Relaxed structures: ZnBi

Biaxial strain was applied to ZnBi in the (001) plane. Positive strain is tensile. The atoms and the rest of the lattice relaxed, so that the only stress is the imposed one.

ZnBi (Pbca), -0.8% biaxial strain in the (001) plane, relaxed in PBEsol (VASP):
{"group": "Pbca", "cell": {"a": 6.329, "b": 7.881, "c": 8.357}, "sites": [["Bi", "8c", 0.1439, 0.0921, 0.114], ["Zn", "8c", 0.0443, 0.5973, 0.8761]]}

ZnBi (Pbca), +0.8% biaxial strain in the (001) plane, relaxed in PBEsol (VASP):
{"group": "Pbca", "cell": {"a": 6.431, "b": 8.008, "c": 8.232}, "sites": [["Bi", "8c", 0.1444, 0.0906, 0.1144], ["Zn", "8c", 0.0401, 0.6013, 0.8771]]}

ZnBi (Pbca), +1.6% biaxial strain in the (001) plane, relaxed in PBEsol (VASP):
{"group": "Pbca", "cell": {"a": 6.482, "b": 8.071, "c": 8.171}, "sites": [["Bi", "8c", 0.1446, 0.0902, 0.1146], ["Zn", "8c", 0.0383, 0.603, 0.8775]]}

ZnBi (Pbca), +1.6% biaxial strain in the (001) plane, other dimensions held, relaxed in PBEsol (VASP):
{"group": "Pbca", "cell": {"a": 6.482, "b": 8.071, "c": 8.295}, "sites": [["Bi", "8c", 0.1435, 0.0898, 0.1142], ["Zn", "8c", 0.0389, 0.6012, 0.8777]]}
